Relaxed structures: Zr2RuC

In Zr2RuC, every Ru atom was replaced by Mo or Hf. Each began in the structure of Zr2RuC, and the atoms and the lattice relaxed within its symmetry.

Zr2MoC (P63/mmc), unstable to distortion according to a learned potential, relaxed in r2SCAN:
{"group": "P6_3/mmc", "cell": {"a": 3.225, "c": 14.544}, "sites": [["C", "2a", 0, 0, 0], ["Mo", "2d", "1/3", "2/3", 0.75], ["Zr", "4f", "1/3", "2/3", 0.0932]]}

Zr2HfC (P63/mmc), relaxed in r2SCAN:
{"group": "P6_3/mmc", "cell": {"a": 3.285, "c": 15.841}, "sites": [["C", "2a", 0, 0, 0], ["Hf", "2d", "1/3", "2/3", 0.75], ["Zr", "4f", "1/3", "2/3", 0.0827]]}

Zr2HfC (P63/mmc), held on the lattice of Zr2RuC, relaxed in PBEsol:
{"group": "P6_3/mmc", "cell": {"a": 3.21, "c": 13.613}, "sites": [["C", "2a", 0, 0, 0], ["Hf", "2d", "1/3", "2/3", 0.75], ["Zr", "4f", "1/3", "2/3", 0.09]]}

Zr2HfC (P63/mmc), held on the lattice of Zr2RuC, relaxed in r2SCAN:
{"group": "P6_3/mmc", "cell": {"a": 3.258, "c": 13.586}, "sites": [["C", "2a", 0, 0, 0], ["Hf", "2d", "1/3", "2/3", 0.75], ["Zr", "4f", "1/3", "2/3", 0.09]]}
